Relaxed structures: InGaO3

Shear strain was applied to InGaO3 between [0001] and [11-20]. The strain is the decrease of the right angle between them, in hundredths of a radian. Only the atoms relaxed in the strained cells.

InGaO3 (P63/mmc), relaxed in r2SCAN+D4 (our DFT code):
{"group": "P6_3/mmc", "cell": {"a": 3.313, "c": 12.014}, "sites": [["Ga", "2c", "1/3", "2/3", 0.25], ["In", "2a", 0, 0, 0], ["O", "2b", 0, 0, 0.25], ["O", "4f", "1/3", "2/3", 0.0875]]}

InGaO3 (P63/mmc), relaxed in SCAN+rVV10 (VASP):
{"group": "P6_3/mmc", "cell": {"a": 3.317, "c": 12.019}, "sites": [["Ga", "2c", "1/3", "2/3", 0.25], ["In", "2a", 0, 0, 0], ["O", "2b", 0, 0, 0.25], ["O", "4f", "1/3", "2/3", 0.0874]]}

InGaO3 (P63/mmc), +0.75% shear strain between [0001] and [11-20], relaxed in r2SCAN (our DFT code):
{"group": "C2/c", "cell": {"a": 3.321, "b": 5.752, "c": 12.045, "beta": 90.43}, "sites": [["Ga", "4e", 0, 0.3333, 0.75], ["In", "4a", 0, 0, 0], ["O", "4e", 0, 0, 0.75], ["O", "8f", 0.0007, 0.3333, 0.5875]]}

InGaO3 (P63/mmc), +0.75% shear strain between [0001] and [11-20], relaxed in PBEsol (our DFT code):
{"group": "C2/c", "cell": {"a": 3.326, "b": 5.761, "c": 12.051, "beta": 90.43}, "sites": [["Ga", "4e", 0, 0.3333, 0.75], ["In", "4a", 0, 0, 0], ["O", "4e", 0, 0, 0.75], ["O", "8f", 0.0008, 0.3333, 0.5873]]}

InGaO3 (P63/mmc), +0.75% shear strain between [0001] and [11-20], relaxed in r2SCAN+D4 (our DFT code):
{"group": "C2/c", "cell": {"a": 3.313, "b": 5.739, "c": 12.014, "beta": 90.43}, "sites": [["Ga", "4e", 0, 0.3333, 0.75], ["In", "4a", 0, 0, 0], ["O", "4e", 0, 0, 0.75], ["O", "8f", 0.0007, 0.3333, 0.5875]]}

InGaO3 (P63/mmc), +0.75% shear strain between [0001] and [11-20], relaxed in SCAN+rVV10 (VASP):
{"group": "C2/c", "cell": {"a": 3.316, "b": 5.743, "c": 12.027, "beta": 90.43}, "sites": [["Ga", "4e", 0, 0.3316, 0.75], ["In", "4a", 0, 0, 0], ["O", "4e", 0, 0.0016, 0.25], ["O", "8f", 0.0008, 0.333, 0.5873]]}

InGaO3 (P63/mmc), +1.5% shear strain between [0001] and [11-20], relaxed in r2SCAN (our DFT code):
{"group": "C2/c", "cell": {"a": 3.321, "b": 5.752, "c": 12.046, "beta": 90.86}, "sites": [["Ga", "4e", 0, 0.3334, 0.75], ["In", "4a", 0, 0, 0], ["O", "4e", 0, 0.0001, 0.75], ["O", "8f", 0.0014, 0.3333, 0.5875]]}

InGaO3 (P63/mmc), +1.5% shear strain between [0001] and [11-20], relaxed in PBEsol (our DFT code):
{"group": "C2/c", "cell": {"a": 3.326, "b": 5.761, "c": 12.052, "beta": 90.86}, "sites": [["Ga", "4e", 0, 0.3334, 0.75], ["In", "4a", 0, 0, 0], ["O", "4e", 0, 0.0001, 0.75], ["O", "8f", 0.0015, 0.3333, 0.5873]]}

InGaO3 (P63/mmc), +1.5% shear strain between [0001] and [11-20], relaxed in r2SCAN+D4 (our DFT code):
{"group": "C2/c", "cell": {"a": 3.313, "b": 5.739, "c": 12.015, "beta": 90.86}, "sites": [["Ga", "4e", 0, 0.3334, 0.75], ["In", "4a", 0, 0, 0], ["O", "4e", 0, 0.0001, 0.75], ["O", "8f", 0.0015, 0.3333, 0.5875]]}

InGaO3 (P63/mmc), +2.25% shear strain between [0001] and [11-20], relaxed in r2SCAN (our DFT code):
{"group": "C2/c", "cell": {"a": 3.321, "b": 5.752, "c": 12.046, "beta": 91.29}, "sites": [["Ga", "4e", 0, 0.3334, 0.75], ["In", "4a", 0, 0, 0], ["O", "4e", 0, 0.0002, 0.75], ["O", "8f", 0.0021, 0.3333, 0.5875]]}

InGaO3 (P63/mmc), +2.25% shear strain between [0001] and [11-20], relaxed in PBEsol (our DFT code):
{"group": "C2/c", "cell": {"a": 3.327, "b": 5.761, "c": 12.052, "beta": 91.29}, "sites": [["Ga", "4e", 0, 0.3334, 0.75], ["In", "4a", 0, 0, 0], ["O", "4e", 0, 0.0002, 0.75], ["O", "8f", 0.0023, 0.3333, 0.5873]]}

InGaO3 (P63/mmc), +2.25% shear strain between [0001] and [11-20], relaxed in r2SCAN+D4 (our DFT code):
{"group": "C2/c", "cell": {"a": 3.313, "b": 5.739, "c": 12.015, "beta": 91.29}, "sites": [["Ga", "4e", 0, 0.3334, 0.75], ["In", "4a", 0, 0, 0], ["O", "4e", 0, 0.0002, 0.75], ["O", "8f", 0.0022, 0.3333, 0.5875]]}

InGaO3 (P63/mmc), +2.25% shear strain between [0001] and [11-20], relaxed in SCAN+rVV10 (VASP):
{"group": "C2/c", "cell": {"a": 3.316, "b": 5.743, "c": 12.028, "beta": 91.29}, "sites": [["Ga", "4e", 0, 0.3387, 0.75], ["In", "4a", 0, 0, 0], ["O", "4e", 0, 0.0048, 0.75], ["O", "8f", 0.0025, 0.3345, 0.5874]]}
